Monoclinic Sc8Cd3Ag from first principles

This crystal was built from Sc2Zn (I4/mmm) by replacing Zn by Cd, then replacing 25% of the Cd by Ag in an ordered pattern.

We optimised the atoms and lattice with plane-wave r2SCAN in VASP, keeping the symmetry. For comparison we relaxed it with PBEsol (VASP) and the machine-learned potential MACE-MPA-0.

Computing times, on virtual CPUs of a shared Intel Xeon server
Method | k-points | One run
r2SCAN (VASP) | 5×5×5 | 4.9 min on 8 CPUs
PBEsol (VASP) | 5×5×5 | 3.9 min on 4 CPUs
r2SCAN-L (VASP) | 5×5×5 | 5.2 min on 8 CPUs
MACE-MPA-0 | n/a | under 1 s on 1 CPU
One run is the wall time to compute the 12-atom cell from scratch, at fixed geometry with those k-points, plus any analysis of its bands, orbitals and charges, which differs between methods.

The density of states is a broadened average over interpolated bands, and can be 20% or more from the value at the Fermi level itself.

Property | r2SCAN | PBEsol | MACE-MPA-0
Formation energy (eV/atom) | −0.178 | −0.172 | −0.170
Volume per atom (Å³) | 22.76 | 21.84 | 23.19
Bulk modulus (GPa) | n/a | n/a | 52
Density of states within 0.4 eV of E_F (states/eV per atom) | 1.29 | 1.39 | n/a

It has no band gap in r2SCAN, and the states at the Fermi level are mainly Sc d.

At 0 K, MACE-MPA-0 finds no imaginary vibration at the zone centre. Its r2SCAN energy of mixing from Sc2Cd and Sc2Ag in the I4/mmm structure is +12 meV/atom.

data_Sc8Cd3Ag
_symmetry_space_group_name_H-M 'C2/m'
_symmetry_Int_Tables_number 12
_cell_length_a 9.242
_cell_length_b 9.246
_cell_length_c 6.795
_cell_angle_alpha 90
_cell_angle_beta 109.84
_cell_angle_gamma 90
loop_
_atom_site_label
_atom_site_fract_x
_atom_site_fract_y
_atom_site_fract_z
Sc1 0.0789 0.2476 0.3158
Sc2 0.3265 0 0.3159
Sc3 0.1689 0 0.6871
Ag1 0 0 0
Cd1 0.25 0.25 0
Cd2 0 0.5 0